Relaxed structures from a DFT study of Ca on Sn's site in SnO2 (P42/mnm)

They can include metastable forms and reference structures, such as a clean host or a free molecule. Learned potentials proposed many of the starting structures, and made any amorphous part.

A periodic cell (CaO48Sn23, charge -2), relaxed in r2SCAN:
72
Lattice="9.5187 0 0 0 9.5187 0 0 0 9.6027" pbc="T T T"
O 3.849 0.926 1.608
Sn 2.392 2.391 1.594
Sn 7.143 2.377 1.613
O 0.93 3.849 1.608
O 5.688 3.835 1.608
O 3.833 5.685 1.609
O 8.591 5.668 1.608
Sn 2.377 7.143 1.613
Sn 7.13 7.128 1.595
O 5.673 8.593 1.607
O 8.534 0.981 1.762
O 0.986 8.537 1.762
Sn 0.001 0 3.197
Sn 4.761 0 3.205
O 1.472 1.473 3.206
O 6.153 1.5 3.223
O 3.311 3.308 3.205
O 8.022 3.364 3.223
Sn 0.001 4.759 3.205
Sn 4.761 4.759 3.202
O 1.498 6.155 3.224
O 6.21 6.21 3.205
O 3.367 8.02 3.223
O 8.05 8.046 3.206
O 3.813 0.904 4.8
O 8.59 0.928 4.8
Sn 2.378 2.376 4.8
Sn 7.141 2.379 4.8
O 0.908 3.813 4.8
O 5.68 3.842 4.8
O 3.841 5.678 4.8
O 8.613 5.704 4.8
Sn 2.38 7.14 4.8
Sn 7.144 7.141 4.8
O 0.93 8.591 4.8
O 5.708 8.613 4.8
Sn 0.001 0 6.403
Sn 4.761 0 6.395
O 1.472 1.473 6.394
O 6.153 1.499 6.376
O 3.311 3.308 6.395
O 8.023 3.364 6.376
Sn 0.001 4.759 6.395
Sn 4.76 4.76 6.398
O 1.498 6.155 6.376
O 6.21 6.211 6.395
O 3.367 8.02 6.376
O 8.049 8.046 6.393
O 8.533 0.982 7.837
O 0.984 8.537 7.838
O 3.849 0.926 7.992
Sn 2.392 2.391 8.006
Sn 7.143 2.377 7.986
O 0.93 3.85 7.992
O 5.688 3.835 7.991
O 3.832 5.685 7.991
O 8.591 5.668 7.992
Sn 2.376 7.143 7.986
Sn 7.13 7.128 8.005
O 5.673 8.592 7.993
Ca -0.001 0.002 9.601
Sn 4.76 0 9.601
O 6.203 1.466 9.601
O 1.552 1.554 9.601
O 3.346 3.343 9.601
O 8.056 3.314 9.601
Sn 0.001 4.759 9.601
Sn 4.76 4.761 9.601
O 1.465 6.204 9.601
O 6.174 6.178 9.601
O 7.972 7.962 9.601
O 3.317 8.053 9.601

A periodic cell (CaO48Sn23), relaxed in r2SCAN:
72
Lattice="9.5187 0 0 0 9.5187 0 0 0 9.6027" pbc="T T T"
Sn 4.803 0.002 0.013
O 3.182 3.164 0.008
Sn 0.006 4.76 -0.001
O 1.427 6.271 0.016
O 1.658 0.633 0.699
O 4.003 1.002 1.642
Sn 7.115 2.42 1.619
O 0.938 3.763 1.577
O 5.615 3.808 1.58
O 3.782 5.611 1.593
O 8.579 5.621 1.599
Sn 7.095 7.058 1.579
Sn 2.464 7.16 1.559
O 5.694 8.563 1.611
O 1.242 8.993 1.56
Sn 2.413 2.311 1.705
O 8.519 1.026 1.761
O 1.403 6.317 3.112
O 8.126 8.031 3.135
Sn 9.444 0.102 3.226
O 6.184 1.508 3.239
O 3.315 3.307 3.223
O 8.015 3.384 3.227
Sn 0.018 4.752 3.185
Sn 4.762 4.76 3.203
O 6.208 6.211 3.209
O 3.36 8.047 3.182
Sn 4.817 9.514 3.218
O 1.431 1.5 3.296
O 0.916 8.631 4.743
O 3.823 0.887 4.802
O 8.552 0.954 4.834
Sn 2.409 2.386 4.807
Sn 7.111 2.419 4.812
O 0.951 3.858 4.792
O 5.654 3.87 4.802
O 3.791 5.693 4.762
O 8.638 5.718 4.776
Sn 2.355 7.166 4.766
Sn 7.193 7.155 4.778
O 5.744 8.604 4.799
O 3.34 3.343 6.346
O 1.497 1.474 6.39
O 6.122 1.52 6.386
O 7.971 3.44 6.365
Sn 0.003 4.764 6.383
Sn 4.744 4.824 6.379
O 1.464 6.198 6.364
O 6.207 6.223 6.374
O 3.36 8.018 6.361
O 8.067 8.037 6.405
Sn 0.005 9.517 6.388
Sn 4.772 9.503 6.396
O 8.583 1.121 7.739
Sn 2.465 2.43 7.882
O 0.976 8.618 7.885
O 3.789 0.9 8.027
Sn 7.116 2.431 7.965
O 0.932 3.769 8.017
O 5.58 3.8 7.992
O 3.73 5.624 7.997
O 8.612 5.649 7.986
Sn 7.109 7.083 7.992
Sn 2.343 7.183 7.969
O 5.696 8.607 7.992
Ca 9.195 0.064 9.504
O 6.272 1.433 9.581
O 8.048 3.321 9.594
Sn 4.687 4.718 9.585
O 6.122 6.134 9.576
O 7.984 7.848 9.602
O 3.396 8.014 9.57

A periodic cell (CaO48Sn23, atomic moments summing to 1.7 μB), relaxed in r2SCAN:
72
Lattice="9.5187 0 0 0 9.5187 0 0 0 9.6027" pbc="T T T"
Ca 0 0.001 -0.001
O 6.223 1.453 0
O 8.068 3.296 0
O 3.848 0.931 1.605
Sn 2.41 2.408 1.596
Sn 7.113 2.406 1.61
O 0.933 3.849 1.605
O 5.677 3.844 1.609
O 3.84 5.679 1.607
O 8.588 5.67 1.604
Sn 2.401 7.118 1.608
Sn 7.111 7.11 1.596
O 5.672 8.588 1.605
O 8.532 0.986 1.774
O 0.984 8.537 1.767
O 1.463 1.465 3.194
O 6.168 1.49 3.216
O 3.309 3.309 3.211
O 8.031 3.351 3.216
Sn 0.003 4.76 3.203
Sn 4.758 4.762 3.207
O 1.489 6.17 3.215
O 6.21 6.211 3.21
O 3.351 8.03 3.214
O 8.056 8.055 3.193
Sn 0.005 9.515 3.23
Sn 4.759 9.517 3.203
O 3.811 0.904 4.799
O 8.584 0.935 4.797
Sn 2.381 2.379 4.8
Sn 7.133 2.387 4.801
O 0.907 3.81 4.801
O 5.681 3.84 4.797
O 3.84 5.679 4.802
O 8.614 5.707 4.799
Sn 2.388 7.132 4.798
Sn 7.141 7.138 4.8
O 0.937 8.584 4.803
O 5.71 8.614 4.801
Sn 4.762 0.002 6.397
Sn 9.516 0.004 6.37
O 1.465 1.463 6.406
O 6.169 1.49 6.385
O 3.311 3.308 6.389
O 8.031 3.349 6.385
Sn -0.001 4.758 6.397
Sn 4.763 4.757 6.392
O 1.49 6.168 6.384
O 6.211 6.21 6.389
O 3.352 8.03 6.384
O 8.058 8.054 6.406
O 8.535 0.982 7.833
O 0.987 8.533 7.827
O 3.849 0.931 7.995
Sn 2.41 2.408 8.004
Sn 7.118 2.401 7.991
O 0.933 3.848 7.995
O 5.68 3.841 7.992
O 3.843 5.676 7.989
O 8.588 5.669 7.995
Sn 2.406 7.113 7.99
Sn 7.112 7.11 8.004
O 5.673 8.588 7.995
Sn 4.76 0 9.601
O 1.55 1.549 9.601
O 3.346 3.344 9.601
Sn 0.001 4.759 9.601
Sn 4.76 4.76 9.601
O 1.453 6.223 9.599
O 6.175 6.176 9.601
O 7.973 7.968 9.601
O 3.298 8.066 9.599

A periodic cell (CaO48Sn23, charge +2, atomic moments summing to 1.7 μB), relaxed in r2SCAN:
72
Lattice="9.5187 0 0 0 9.5187 0 0 0 9.6027" pbc="T T T"
Sn 4.761 0 0.007
O 6.296 1.401 0.021
O 1.548 1.544 0.012
O 8.119 3.22 0.021
O 3.345 3.347 0.017
Sn 0.001 4.756 0.007
O 6.176 6.179 0.018
O 1.403 6.294 0.017
O 7.981 7.974 0.013
O 3.224 8.116 0.018
O 3.881 0.967 1.609
Sn 2.402 2.4 1.619
Sn 7.055 2.464 1.582
O 0.97 3.881 1.611
O 5.661 3.86 1.609
O 8.553 5.638 1.608
O 3.859 5.661 1.607
Sn 2.464 7.055 1.58
Sn 7.122 7.12 1.623
O 5.641 8.551 1.61
O 8.954 0.539 1.683
O 0.549 8.954 1.685
Sn 4.76 0 3.197
O 6.311 1.392 3.155
O 8.128 3.208 3.154
O 3.313 3.31 3.214
Sn 0.001 4.759 3.197
Sn 4.758 4.761 3.207
O 6.208 6.207 3.215
O 1.389 6.314 3.153
O 3.205 8.13 3.152
O 1.452 1.452 3.256
O 8.068 8.064 3.261
Sn 0.003 0.001 3.522
O 3.841 0.925 4.789
Sn 2.402 2.398 4.82
Sn 7.111 2.409 4.791
O 0.931 3.842 4.791
O 5.68 3.84 4.773
O 3.839 5.68 4.777
O 8.593 5.676 4.789
Sn 2.407 7.112 4.788
Sn 7.12 7.115 4.822
O 5.676 8.588 4.79
O 8.549 0.97 4.91
O 0.969 8.551 4.917
Sn 4.763 0.003 6.4
Sn 9.511 0.006 6.424
O 1.475 1.47 6.421
O 6.137 1.513 6.364
O 3.324 3.321 6.401
O 8.007 3.381 6.365
Sn 4.764 4.755 6.39
Sn 9.516 4.756 6.4
O 1.512 6.136 6.365
O 6.197 6.195 6.402
O 3.384 8.007 6.365
O 8.049 8.042 6.421
O 1.037 8.482 7.745
O 8.486 1.028 7.76
O 3.865 0.942 8.01
Sn 2.425 2.423 8.016
Sn 7.104 2.414 7.967
O 5.682 3.839 8.002
O 0.943 3.861 8.009
O 3.845 5.676 7.999
O 8.577 5.655 8.011
Sn 2.423 7.096 7.968
Sn 7.097 7.095 8.015
O 5.659 8.577 8.011
Ca 0.01 0.003 9.305
Sn 4.764 4.759 9.587

A periodic cell (CaO48Sn23, charge -1, atomic moments summing to 0.8 μB), relaxed in r2SCAN:
72
Lattice="9.5187 0 0 0 9.5187 0 0 0 9.6027" pbc="T T T"
O 3.852 0.93 1.601
Sn 2.405 2.402 1.595
Sn 7.136 2.39 1.607
O 5.689 3.841 1.602
O 0.936 3.853 1.602
O 3.841 5.683 1.604
O 8.593 5.67 1.601
Sn 2.394 7.134 1.607
Sn 7.124 7.121 1.596
O 5.677 8.593 1.601
O 8.536 0.983 1.76
O 0.991 8.539 1.757
Sn 0.006 0.001 3.205
Sn 4.766 0.004 3.201
O 1.472 1.472 3.196
O 6.162 1.5 3.214
O 3.316 3.311 3.204
O 8.031 3.361 3.214
Sn 0.006 4.762 3.201
Sn 4.766 4.761 3.201
O 1.497 6.166 3.215
O 6.213 6.213 3.205
O 3.365 8.028 3.215
O 8.058 8.052 3.196
O 3.817 0.907 4.796
O 8.592 0.931 4.795
Sn 2.384 2.379 4.795
Sn 7.143 2.384 4.794
O 0.914 3.816 4.796
O 5.686 3.843 4.796
O 3.843 5.68 4.795
O 8.617 5.707 4.796
Sn 2.388 7.14 4.796
Sn 7.149 7.144 4.795
O 0.937 8.591 4.797
O 5.714 8.616 4.795
Sn 0.004 0.003 6.387
Sn 4.766 0.002 6.391
O 1.472 1.472 6.395
O 6.163 1.498 6.374
O 3.316 3.311 6.388
O 8.033 3.36 6.374
Sn 0.007 4.762 6.391
Sn 4.764 4.763 6.391
O 1.498 6.164 6.376
O 6.213 6.214 6.386
O 3.367 8.026 6.375
O 8.059 8.05 6.395
O 8.534 0.984 7.832
O 0.99 8.541 7.834
O 3.852 0.929 7.99
Sn 2.406 2.401 7.998
Sn 7.136 2.392 7.98
O 5.689 3.842 7.987
O 0.937 3.851 7.99
O 3.84 5.684 7.988
O 8.592 5.669 7.99
Sn 2.393 7.136 7.982
Sn 7.125 7.12 7.996
O 5.678 8.592 7.99
Ca 0.002 0.003 9.597
Sn 4.766 0.003 9.596
O 6.215 1.465 9.595
O 1.552 1.556 9.598
O 3.35 3.343 9.597
O 8.067 3.308 9.596
Sn 0.007 4.762 9.596
Sn 4.765 4.763 9.596
O 1.465 6.215 9.596
O 6.179 6.183 9.598
O 7.977 7.964 9.597
O 3.315 8.061 9.596

A periodic cell (CaO48Sn23, charge +1, atomic moments summing to 0.9 μB), relaxed in r2SCAN:
72
Lattice="9.5187 0 0 0 9.5187 0 0 0 9.6027" pbc="T T T"
O 3.175 3.17 0.014
O 1.422 6.266 0.01
Sn 4.802 9.513 0.004
O 1.669 0.6 0.735
O 3.98 1.003 1.632
Sn 7.109 2.43 1.61
O 0.924 3.764 1.578
O 5.612 3.808 1.577
O 3.786 5.607 1.592
O 8.569 5.62 1.593
Sn 2.459 7.133 1.557
Sn 7.089 7.058 1.579
O 5.685 8.565 1.608
O 1.227 8.983 1.562
Sn 2.409 2.342 1.717
O 8.547 1.053 1.766
O 1.395 6.313 3.112
O 8.12 8.044 3.128
Sn 9.444 0.103 3.242
O 6.187 1.496 3.221
O 3.314 3.319 3.231
O 8.001 3.385 3.222
Sn 0.007 4.756 3.187
Sn 4.765 4.766 3.203
O 6.21 6.215 3.209
O 3.332 8.063 3.169
Sn 4.807 9.507 3.216
O 1.44 1.488 3.293
O 0.91 8.627 4.746
O 3.828 0.898 4.796
O 8.549 0.962 4.835
Sn 2.405 2.389 4.807
Sn 7.103 2.418 4.809
O 0.939 3.851 4.789
O 5.649 3.865 4.799
O 3.796 5.707 4.758
O 8.632 5.721 4.776
Sn 2.348 7.162 4.764
Sn 7.19 7.159 4.778
O 5.732 8.6 4.796
O 3.335 3.352 6.341
Sn 0.007 0 6.383
O 1.502 1.469 6.396
O 6.119 1.516 6.383
O 7.965 3.437 6.364
Sn -0.001 4.763 6.382
Sn 4.742 4.829 6.376
O 1.458 6.201 6.364
O 6.207 6.223 6.369
O 3.34 8.03 6.359
O 8.063 8.046 6.406
Sn 4.762 9.503 6.394
O 8.58 1.133 7.727
Sn 2.472 2.442 7.882
O 0.964 8.617 7.892
O 3.79 0.906 8.03
Sn 7.1 2.435 7.961
O 0.927 3.769 8.013
O 5.571 3.799 7.99
O 3.73 5.628 7.996
O 8.602 5.647 7.985
Sn 7.104 7.081 7.987
Sn 2.342 7.18 7.968
O 5.689 8.602 7.986
Ca 9.178 0.074 9.499
O 6.284 1.417 9.584
O 8.052 3.31 9.587
Sn 4.686 4.72 9.582
Sn 0.001 4.759 9.595
O 6.12 6.141 9.574
O 7.985 7.853 9.601
O 3.381 8.018 9.574

A periodic cell (CaO96Sn47, charge -2), relaxed in r2SCAN:
144
Lattice="-9.5187 -9.5187 0 9.5187 -9.5187 0 0 -9.5187 9.6027" pbc="T T T"
O -1.468 -15.72 0
Sn 0.003 -14.292 0
O -3.304 -12.823 0
O 1.449 -12.818 0
O -6.2 -10.988 0
O -1.453 -10.972 0
O 3.299 -10.969 0
Sn -4.773 -9.516 0
Sn 0 -9.519 0
Sn 4.773 -9.521 0
O -3.299 -8.069 0
O 1.453 -8.065 0
O -7.968 -7.967 0
O 6.2 -8.05 0
O -6.173 -6.174 0
O -1.45 -6.22 0
O 3.304 -6.215 0
Sn -4.759 -4.759 0
Sn 4.759 -4.759 0
Sn -0.003 -4.746 0
O -3.345 -3.344 0
O 1.468 -3.318 0
O -1.55 -1.553 0
Ca 0 0 0
Sn -2.375 -16.663 1.616
Sn 2.388 -16.649 1.592
O -3.836 -15.201 1.601
O 0.931 -15.177 1.613
O -5.683 -13.355 1.601
O -0.923 -13.343 1.594
O 3.829 -13.348 1.61
Sn -7.145 -11.893 1.616
Sn -2.381 -11.9 1.601
Sn 2.381 -11.9 1.6
Sn 7.13 -11.907 1.592
O -3.824 -10.442 1.594
O 0.924 -10.442 1.599
O 5.659 -10.449 1.613
O -5.659 -8.588 1.613
O -0.923 -8.596 1.599
O 3.823 -8.596 1.595
Sn -2.381 -7.138 1.6
Sn 2.381 -7.138 1.601
O -3.829 -5.69 1.61
O 0.923 -5.695 1.594
O -0.932 -3.861 1.613
O -0.985 -18.055 1.766
O -8.535 -10.502 1.766
O -1.47 -20.508 3.21
Sn 0 -19.037 3.193
O 1.47 -17.567 3.209
O -3.371 -17.535 3.225
O -6.216 -15.735 3.206
O -1.501 -15.668 3.225
O 3.31 -15.728 3.198
Sn -4.759 -14.278 3.205
Sn -0.007 -14.272 3.202
Sn 4.759 -14.278 3.196
O -8.018 -12.888 3.225
O -3.303 -12.821 3.206
O 1.451 -12.818 3.201
O 6.209 -12.828 3.198
O -6.149 -11.02 3.225
O -1.456 -10.976 3.197
O 3.299 -10.97 3.201
Sn -4.753 -9.525 3.202
Sn 0 -9.519 3.204
Sn 4.753 -9.512 3.203
O -3.3 -8.068 3.201
O 1.457 -8.062 3.197
O -1.451 -6.22 3.201
Sn 0.007 -4.766 3.203
O -0.917 -22.863 4.797
O -3.825 -19.954 4.796
O 0.926 -19.963 4.82
O -0.927 -18.111 4.82
O 3.825 -18.121 4.797
Sn -7.14 -16.659 4.809
Sn -2.379 -16.658 4.8
Sn 2.378 -16.659 4.793
O -3.838 -15.199 4.81
O 0.917 -15.212 4.797
O 5.681 -15.199 4.792
O -5.681 -13.357 4.811
O 3.838 -13.357 4.792
O -0.917 -13.344 4.806
Sn -7.14 -11.898 4.8
Sn -2.378 -11.897 4.809
Sn 2.379 -11.898 4.803
Sn 7.14 -11.897 4.794
O -3.825 -10.435 4.806
O 0.926 -10.445 4.783
O -0.926 -8.593 4.783
O 3.825 -8.602 4.806
Sn -2.379 -7.14 4.803
O 0.917 -5.693 4.806
Sn -0.007 -23.79 6.4
O 1.451 -22.336 6.402
O -1.457 -20.494 6.406
O 3.299 -20.489 6.402
Sn -4.753 -19.044 6.4
Sn 0 -19.037 6.398
Sn 4.753 -19.031 6.4
O -3.3 -17.586 6.402
O 1.456 -17.58 6.406
O 6.148 -17.536 6.378
O -6.209 -15.728 6.405
O -1.451 -15.739 6.402
O 3.303 -15.735 6.396
O 8.018 -15.668 6.378
Sn -4.759 -14.278 6.407
Sn 0.007 -14.285 6.4
Sn 4.759 -14.278 6.398
O 1.501 -12.888 6.378
O -3.31 -12.828 6.405
O 6.216 -12.821 6.396
O -1.47 -10.99 6.393
O 3.37 -11.02 6.378
Sn 0 -9.519 6.41
O 1.47 -8.048 6.393
O 8.534 -18.054 7.837
O 0.985 -10.502 7.837
O 0.932 -24.695 7.989
O -0.924 -22.861 8.008
O 3.829 -22.866 7.993
Sn -2.381 -21.418 8.002
Sn 2.381 -21.418 8.002
O -3.824 -19.961 8.008
O 0.923 -19.961 8.004
O 5.659 -19.968 7.989
O -5.658 -18.106 7.989
O -0.924 -18.114 8.004
O 3.823 -18.114 8.008
Sn -2.381 -16.657 8.002
Sn 2.381 -16.657 8.002
Sn 7.144 -16.663 7.986
Sn -7.13 -16.649 8.01
O -3.829 -15.209 7.993
O 0.923 -15.214 8.008
O 5.682 -15.201 8.002
O -0.931 -13.38 7.989
O 3.836 -13.355 8.002
Sn -2.388 -11.907 8.011
Sn 2.374 -11.893 7.986

A periodic cell (CaO96Sn47), relaxed in r2SCAN:
144
Lattice="-9.5187 -9.5187 0 9.5187 -9.5187 0 0 -9.5187 9.6027" pbc="T T T"
O -1.446 -15.747 0
Sn 0.015 -14.312 0.01
O -1.431 -10.986 -0.001
O 3.315 -10.996 0
Sn -4.719 -9.51 0.026
Sn 0.009 -9.516 0.006
Sn 4.777 -9.527 0.001
O -3.283 -8.057 0
O 1.461 -8.058 0.006
O -6.346 -6.377 0.015
O -1.454 -6.199 0.004
O 3.323 -6.198 0.003
Sn -4.825 -4.835 0.007
Sn 0.005 -4.727 0.002
O 1.434 -3.217 0.029
O -1.549 -1.647 0.011
O -7.864 -8.889 0.737
Sn -2.402 -16.635 1.627
O 0.924 -15.306 1.598
O -3.835 -15.182 1.586
O -5.662 -13.351 1.601
O -0.892 -13.379 1.607
O 3.783 -13.426 1.603
Sn 7.078 -11.962 1.582
Sn -7.041 -11.865 1.576
Sn -2.346 -11.916 1.602
Sn 2.38 -11.912 1.597
O -3.793 -10.461 1.611
O 0.931 -10.453 1.594
O 5.67 -10.457 1.612
O -8.283 -10.05 1.585
O -0.916 -8.592 1.593
O 3.843 -8.59 1.588
Sn -2.362 -7.129 1.607
Sn 2.394 -7.128 1.585
O -3.883 -5.736 1.606
O 0.956 -5.651 1.592
O -0.955 -3.871 1.603
Sn 2.417 -16.736 1.745
O -5.506 -8.52 1.67
O -0.997 -18.023 1.788
O -8.104 -12.698 3.135
O -1.399 -20.52 3.155
O -3.371 -17.531 3.232
O -6.198 -15.719 3.176
O -1.499 -15.68 3.242
Sn -4.739 -14.267 3.2
Sn 0.018 -14.314 3.214
Sn 4.762 -14.285 3.213
O 1.463 -12.852 3.192
O -3.285 -12.82 3.207
O 6.209 -12.826 3.212
O -6.155 -10.97 3.204
O -1.438 -10.982 3.199
O 3.314 -10.994 3.191
Sn -4.681 -9.528 3.234
Sn 0.003 -9.518 3.189
Sn 4.755 -9.518 3.198
O -3.243 -8.07 3.22
O 1.461 -8.061 3.163
O -1.443 -6.191 3.198
Sn 0.014 -4.732 3.183
Sn -0.068 -18.937 3.257
O 1.441 -17.55 3.347
O 3.314 -15.732 3.264
Sn 2.385 -7.143 4.737
O -0.887 -22.836 4.784
Sn -2.344 -21.396 4.789
Sn 2.374 -21.383 4.786
O -3.795 -19.946 4.785
O 0.913 -19.93 4.794
O 3.847 -18.13 4.814
Sn -2.409 -16.638 4.82
O -8.567 -15.172 4.776
O -3.843 -15.178 4.809
O 0.939 -15.208 4.83
O 5.684 -15.192 4.802
O -0.904 -13.355 4.805
O 3.837 -13.353 4.797
O -5.704 -13.337 4.779
Sn -2.346 -11.903 4.81
Sn 2.379 -11.907 4.795
O -3.803 -10.453 4.832
O 0.939 -10.445 4.766
O -0.899 -8.581 4.777
O 3.833 -8.606 4.8
Sn -2.358 -7.122 4.804
O -0.97 -18.099 4.881
Sn 2.413 -16.65 4.877
O -6.186 -15.705 6.312
Sn 0.006 -23.789 6.388
O 1.458 -22.339 6.39
O -1.428 -20.496 6.408
O 3.307 -20.499 6.405
Sn -4.743 -19.056 6.395
Sn 0.013 -19.03 6.428
Sn 4.767 -19.031 6.416
O -3.333 -17.565 6.423
O 1.468 -17.58 6.447
O 6.16 -17.528 6.377
O -1.472 -15.716 6.416
O 3.329 -15.719 6.442
O 8.005 -15.615 6.362
Sn 0.012 -14.277 6.409
Sn -4.762 -14.248 6.389
Sn 4.77 -14.245 6.401
O -3.315 -12.834 6.399
O 1.475 -12.839 6.391
O 6.237 -12.804 6.394
O -1.46 -11.001 6.419
O 3.359 -11 6.37
Sn 0.015 -9.534 6.383
O 1.504 -8.048 6.353
O 8.594 -17.929 7.737
Sn -7.049 -16.614 7.861
O 0.987 -10.405 7.895
O 0.929 -24.803 8.006
O 3.759 -22.955 8.005
O -0.885 -22.88 8.01
Sn -2.357 -21.417 8
Sn 2.379 -21.421 8.003
O 0.932 -19.967 8.015
O 5.674 -19.978 7.998
O -3.805 -19.937 8.007
O -5.718 -18.136 8.022
O -0.921 -18.11 8.017
O 3.84 -18.111 8.021
Sn -2.371 -16.646 8.011
Sn 2.393 -16.646 8.027
Sn 7.128 -16.621 7.966
O -3.916 -15.264 8.001
O 0.944 -15.184 8.023
O 5.685 -15.173 8.004
O -0.937 -13.386 7.993
O 3.824 -13.325 8.002
Sn -2.418 -11.955 8.015
Sn 2.357 -11.843 7.981
Ca 9.2 -18.969 9.516
Sn -4.756 -23.768 9.589
O 1.465 -22.376 9.601
O 6.11 -22.43 9.593
O -3.277 -22.343 9.598
O -6.122 -20.516 9.585
O 6.269 -17.613 9.591

A periodic cell (CaO96Sn47, charge -1, atomic moments summing to 0.8 μB), relaxed in r2SCAN:
144
Lattice="-9.5187 -9.5187 0 9.5187 -9.5187 0 0 -9.5187 9.6027" pbc="T T T"
O 1.545 -17.489 0
O -1.459 -15.733 0
Sn 0 -14.288 0
O -3.307 -12.825 0
O 1.452 -12.822 0
O -6.212 -10.98 0
O -1.454 -10.974 0
O 3.303 -10.972 0
Sn -4.769 -9.519 0.001
Sn 0 -9.519 0
Sn 4.768 -9.519 -0.001
O -3.304 -8.067 0
O 1.454 -8.065 0
O 6.211 -8.059 0
O -6.174 -6.176 0
O -1.452 -6.216 0
O 3.306 -6.213 0
Sn -4.76 -4.76 0
Sn -0.001 -4.751 0
Sn 4.759 -4.76 0
O -3.345 -3.344 0
O 1.459 -3.306 0
O -1.545 -1.55 0
Ca -0.002 0 0
Sn -2.383 -16.655 1.616
Sn 2.396 -16.642 1.598
O -3.838 -15.2 1.601
O 0.931 -15.181 1.611
O -5.683 -13.357 1.601
O 3.83 -13.35 1.611
O -0.928 -13.35 1.596
Sn -7.137 -11.901 1.617
Sn -2.381 -11.9 1.599
Sn 2.381 -11.901 1.599
Sn 7.122 -11.916 1.598
O -3.829 -10.446 1.596
O 0.927 -10.446 1.593
O 5.663 -10.449 1.61
O -5.664 -8.59 1.611
O -0.927 -8.593 1.593
O 3.829 -8.592 1.596
Sn -2.382 -7.138 1.6
Sn 2.38 -7.139 1.599
O -3.831 -5.688 1.611
O 0.927 -5.689 1.595
O -0.931 -3.857 1.611
O -0.983 -18.059 1.77
O -8.539 -10.497 1.768
O -1.467 -20.506 3.21
Sn 0 -19.037 3.217
O 1.466 -17.569 3.209
O -3.358 -17.546 3.225
O -6.214 -15.734 3.201
O -1.492 -15.682 3.224
O 3.31 -15.728 3.205
Sn -4.76 -14.278 3.206
Sn -0.006 -14.271 3.203
Sn 4.759 -14.279 3.2
O -8.028 -12.876 3.225
O -3.305 -12.824 3.201
O 1.451 -12.821 3.198
O 6.208 -12.829 3.205
O -6.161 -11.013 3.225
O -1.455 -10.976 3.195
O 3.302 -10.971 3.198
Sn -4.752 -9.526 3.203
Sn 0 -9.519 3.187
Sn 4.751 -9.513 3.202
O -3.303 -8.067 3.198
O 1.456 -8.063 3.195
O -1.451 -6.218 3.198
Sn 0.006 -4.768 3.203
O -0.921 -22.866 4.795
Sn 2.379 -21.417 4.806
O -3.828 -19.958 4.795
O 0.926 -19.963 4.832
O -0.927 -18.113 4.832
O 3.826 -18.12 4.795
Sn -2.379 -16.659 4.807
Sn 2.379 -16.659 4.801
O -3.836 -15.202 4.806
O 0.92 -15.21 4.795
O 5.683 -15.201 4.796
O -5.683 -13.356 4.807
O 3.835 -13.355 4.796
O -0.921 -13.347 4.807
Sn -2.38 -11.898 4.802
Sn 2.378 -11.899 4.796
Sn 7.139 -11.899 4.801
O -3.826 -10.438 4.807
O 0.926 -10.444 4.771
O -0.926 -8.594 4.771
O 3.827 -8.599 4.807
Sn -2.38 -7.141 4.796
Sn 2.379 -7.139 4.801
O 0.92 -5.691 4.807
Sn -0.007 -23.789 6.4
O 1.45 -22.34 6.404
O -1.457 -20.494 6.407
O 3.302 -20.49 6.405
Sn -4.751 -19.044 6.4
Sn 0 -19.038 6.415
Sn 4.751 -19.031 6.399
O -3.303 -17.586 6.405
O 1.455 -17.581 6.407
O 6.16 -17.544 6.378
O -6.208 -15.728 6.397
O -1.452 -15.736 6.405
O 3.304 -15.733 6.401
O 8.028 -15.681 6.378
Sn -4.76 -14.278 6.402
Sn 0.006 -14.287 6.4
Sn 4.759 -14.279 6.396
O 1.49 -12.875 6.378
O -3.311 -12.829 6.397
O 6.213 -12.824 6.401
O -1.466 -10.989 6.393
O 3.357 -11.011 6.377
Sn -0.001 -9.52 6.386
O 1.466 -8.051 6.393
O 8.537 -18.06 7.833
O 0.981 -10.498 7.833
O 0.93 -24.7 7.991
O -0.928 -22.868 8.007
O 3.83 -22.87 7.992
Sn -2.38 -21.419 8.003
Sn 2.382 -21.42 8.003
O -3.83 -19.965 8.007
O 0.926 -19.964 8.009
O 5.663 -19.967 7.991
O -5.664 -18.108 7.992
O -0.927 -18.112 8.01
O 3.829 -18.111 8.007
Sn -2.382 -16.656 8.004
Sn 2.38 -16.658 8.003
Sn 7.136 -16.656 7.986
Sn -7.123 -16.641 8.005
O -3.831 -15.207 7.992
O 0.927 -15.208 8.007
O 5.682 -15.2 8.002
O -0.931 -13.376 7.991
O 3.837 -13.357 8.001
Sn -2.397 -11.915 8.004
Sn 2.382 -11.902 7.987
